AuCuFe2As2 (P-4m2)

This crystal was modelled from AuCuMn2As2 (P-4m2; itself made from CuMnAs by substitution) by replacing Mn by Fe.

The geometry is from PBE (VASP, 500 eV cutoff) under symmetry constraints. Values from the machine-learned potential PET-OMat-S follow a separate relaxation.

Computing times, on virtual CPUs of a shared server
Method | k-points | One run
PBE (VASP) | 10×10×5 | 2.6 min on 2 CPUs
PET-OMat-S | n/a | under 1 s on 1 CPU
One run is the wall time to compute the 6-atom cell from scratch, at fixed geometry with those k-points, plus any analysis of its bands, orbitals and charges, which differs between methods.

A machine-learned potential finds that this structure, once disturbed, distorts and gains at least 102 meV per atom. The density of states is a broadened average over interpolated bands, and can be 20% or more from the value at the Fermi level itself. Bulk AuCuFe2As2 was computed with parallel spins. At its relaxed geometry under PBE, the lower of two antiparallel starts ends within 15 meV per magnetic atom, so the true order is left open.

{"space_group": "P-4m2 (No. 115)", "abc_angstrom": [3.517, 3.517, 7.372], "angles": [90, 90, 90], "sites": [["Fe", "2g", 0, 0.5, 0.2173], ["Cu", "1c", 0.5, 0.5, 0.5], ["As", "2g", 0.5, 0, 0.121], ["Au", "1d", 0, 0, 0.5]]}

At 0 K, PET-OMat-S finds it unstable against strain. In PBE it is unstable against its elements.

Property | Method and value
Formation energy (eV/atom) | PBE gives 0.177, PET-OMat-S gives 0.193
Spin moment per atom (μB) | PBE gives 0.72
Volume per atom (Å³) | PBE gives 15.19, PET-OMat-S gives 15.21
Density of states at E_F (states/eV per atom) | PBE gives 0.91

It has no band gap in PBE, and the states at the Fermi level are mainly Fe d.